Relaxed structures: Pt7Ni2

Biaxial strain was applied to Pt7Ni2 in the (11-20) plane. Positive strain is tensile. Indices refer to the conventional cell of the ordered crystal (P-31m). On the cubic axes of the simpler crystal in which Ni and Pt aren't told apart, (11-20) is of the type {211}. The atoms and the rest of the lattice relaxed, so that the only stress is the imposed one.

Pt7Ni2 (P-31m), spin-polarized, relaxed in HSE12s (doubtful):
{"group": "P-31m", "cell": {"a": 4.766, "c": 6.712}, "sites": [["Ni", "2c", "1/3", "2/3", 0], ["Pt", "1a", 0, 0, 0], ["Pt", "6k", 0, 0.3377, 0.3228]]}

Pt7Ni2 (P-31m), spin-polarized, relaxed in HSE06:
{"group": "P-31m", "cell": {"a": 4.77, "c": 6.675}, "sites": [["Ni", "2c", "1/3", "2/3", 0], ["Pt", "1a", 0, 0, 0], ["Pt", "6k", 0, 0.3385, 0.3224]]}

Pt7Ni2 (P-31m), +0.8% biaxial strain in the (11-20) plane, spin-polarized, relaxed in r2SCAN:
{"group": "C2/m", "cell": {"a": 4.729, "b": 8.32, "c": 6.714, "beta": 90.21}, "sites": [["Ni", "4g", 0, 0.3331, 0], ["Pt", "2a", 0, 0, 0], ["Pt", "4i", 0.1615, 0.5, 0.3219], ["Pt", "8j", 0.1687, 0.1693, 0.3214]]}

Pt7Ni2 (P-31m), +0.8% biaxial strain in the (11-20) plane, spin-polarized, relaxed in PBEsol:
{"group": "C2/m", "cell": {"a": 4.681, "b": 8.234, "c": 6.68, "beta": 90.22}, "sites": [["Ni", "4g", 0, 0.3328, 0], ["Pt", "2a", 0, 0, 0], ["Pt", "4i", 0.163, 0.5, 0.3234], ["Pt", "8j", 0.1681, 0.1685, 0.3234]]}

Pt7Ni2 (P-31m), +0.8% biaxial strain in the (11-20) plane, spin-polarized, relaxed in HSE12s (doubtful):
{"group": "C2/m", "cell": {"a": 4.732, "b": 8.321, "c": 6.765, "beta": 90.28}, "sites": [["Ni", "4g", 0, 0.3332, 0], ["Pt", "2a", 0, 0, 0], ["Pt", "4i", 0.1628, 0.5, 0.3229], ["Pt", "8j", 0.1687, 0.169, 0.3224]]}

Pt7Ni2 (P-31m), +0.8% biaxial strain in the (11-20) plane, spin-polarized, relaxed in HSE06:
{"group": "C2/m", "cell": {"a": 4.734, "b": 8.328, "c": 6.729, "beta": 90.25}, "sites": [["Ni", "4g", 0, 0.3331, 0], ["Pt", "2a", 0, 0, 0], ["Pt", "4i", 0.162, 0.5, 0.3227], ["Pt", "8j", 0.1689, 0.1693, 0.3221]]}

Pt7Ni2 (P-31m), +1.6% biaxial strain in the (11-20) plane, spin-polarized, relaxed in r2SCAN:
{"group": "C2/m", "cell": {"a": 4.695, "b": 8.386, "c": 6.767, "beta": 90.39}, "sites": [["Ni", "4g", 0, 0.3327, 0], ["Pt", "2a", 0, 0, 0], ["Pt", "4i", 0.1615, 0.5, 0.322], ["Pt", "8j", 0.1681, 0.1693, 0.3209]]}

Pt7Ni2 (P-31m), +1.6% biaxial strain in the (11-20) plane, spin-polarized, relaxed in PBEsol:
{"group": "C2/m", "cell": {"a": 4.647, "b": 8.3, "c": 6.733, "beta": 90.44}, "sites": [["Ni", "4g", 0, 0.3322, 0], ["Pt", "2a", 0, 0, 0], ["Pt", "4i", 0.1631, 0.5, 0.3234], ["Pt", "8j", 0.1677, 0.1685, 0.3232]]}

Pt7Ni2 (P-31m), +1.6% biaxial strain in the (11-20) plane, spin-polarized, relaxed in HSE12s (doubtful):
{"group": "C2/m", "cell": {"a": 4.7, "b": 8.387, "c": 6.819, "beta": 90.53}, "sites": [["Ni", "4g", 0, 0.3331, 0], ["Pt", "2a", 0, 0, 0], ["Pt", "4i", 0.1633, 0.5, 0.323], ["Pt", "8j", 0.1686, 0.1692, 0.322]]}

Pt7Ni2 (P-31m), +1.6% biaxial strain in the (11-20) plane, spin-polarized, relaxed in HSE06:
{"group": "C2/m", "cell": {"a": 4.701, "b": 8.394, "c": 6.782, "beta": 90.5}, "sites": [["Ni", "4g", 0, 0.3329, 0], ["Pt", "2a", 0, 0, 0], ["Pt", "4i", 0.1625, 0.5, 0.3229], ["Pt", "8j", 0.1687, 0.1693, 0.3217]]}

Pt7Ni2 (P-31m), +2.4% biaxial strain in the (11-20) plane, spin-polarized, relaxed in r2SCAN:
{"group": "C2/m", "cell": {"a": 4.663, "b": 8.452, "c": 6.82, "beta": 90.54}, "sites": [["Ni", "4g", 0, 0.3324, 0], ["Pt", "2a", 0, 0, 0], ["Pt", "4i", 0.1615, 0.5, 0.3221], ["Pt", "8j", 0.1676, 0.1693, 0.3204]]}

Pt7Ni2 (P-31m), +2.4% biaxial strain in the (11-20) plane, spin-polarized, relaxed in PBEsol:
{"group": "C2/m", "cell": {"a": 4.615, "b": 8.365, "c": 6.786, "beta": 90.62}, "sites": [["Ni", "4g", 0, 0.3316, 0], ["Pt", "2a", 0, 0, 0], ["Pt", "4i", 0.1631, 0.5, 0.3234], ["Pt", "8j", 0.1673, 0.1684, 0.3231]]}

Pt7Ni2 (P-31m), +2.4% biaxial strain in the (11-20) plane, spin-polarized, relaxed in HSE12s (doubtful):
{"group": "C2/m", "cell": {"a": 4.67, "b": 8.453, "c": 6.873, "beta": 90.77}, "sites": [["Ni", "4g", 0, 0.3332, 0], ["Pt", "2a", 0, 0, 0], ["Pt", "4i", 0.1638, 0.5, 0.323], ["Pt", "8j", 0.1684, 0.1693, 0.3214]]}

Pt7Ni2 (P-31m), +2.4% biaxial strain in the (11-20) plane, spin-polarized, relaxed in HSE06 (doubtful):
{"group": "C2/m", "cell": {"a": 4.672, "b": 8.46, "c": 6.836, "beta": 90.76}, "sites": [["Ni", "4g", 0, 0.3328, 0], ["Pt", "2a", 0, 0, 0], ["Pt", "4i", 0.163, 0.5, 0.323], ["Pt", "8j", 0.1686, 0.1694, 0.3212]]}

Pt7Ni2 (P-31m), +2.4% biaxial strain in the (11-20) plane, other dimensions held, spin-polarized, relaxed in r2SCAN:
{"group": "C2/m", "cell": {"a": 4.766, "b": 8.452, "c": 6.82, "beta": 90.0}, "sites": [["Ni", "4g", 0, 0.333, 0], ["Pt", "2a", 0, 0, 0], ["Pt", "4i", 0.1607, 0.5, 0.3215], ["Pt", "8j", 0.168, 0.1694, 0.3202]]}

Pt7Ni2 (P-31m), +2.4% biaxial strain in the (11-20) plane, other dimensions held, spin-polarized, relaxed in PBEsol:
{"group": "C2/m", "cell": {"a": 4.716, "b": 8.365, "c": 6.786, "beta": 90.0}, "sites": [["Ni", "4g", 0, 0.3326, 0], ["Pt", "2a", 0, 0, 0], ["Pt", "4i", 0.1627, 0.5, 0.3235], ["Pt", "8j", 0.1675, 0.1685, 0.3229]]}

Pt7Ni2 (P-31m), +2.4% biaxial strain in the (11-20) plane, other dimensions held, spin-polarized, relaxed in HSE12s (doubtful):
{"group": "C2/m", "cell": {"a": 4.766, "b": 8.453, "c": 6.873, "beta": 90.0}, "sites": [["Ni", "4g", 0, 0.3332, 0], ["Pt", "2a", 0, 0, 0], ["Pt", "4i", 0.1624, 0.5, 0.3225], ["Pt", "8j", 0.1681, 0.1691, 0.3213]]}

Pt7Ni2 (P-31m), +2.4% biaxial strain in the (11-20) plane, other dimensions held, spin-polarized, relaxed in HSE06 (doubtful):
{"group": "C2/m", "cell": {"a": 4.77, "b": 8.46, "c": 6.835, "beta": 90.0}, "sites": [["Ni", "4g", 0, 0.333, 0], ["Pt", "2a", 0, 0, 0], ["Pt", "4i", 0.1618, 0.5, 0.3226], ["Pt", "8j", 0.1684, 0.1693, 0.3211]]}
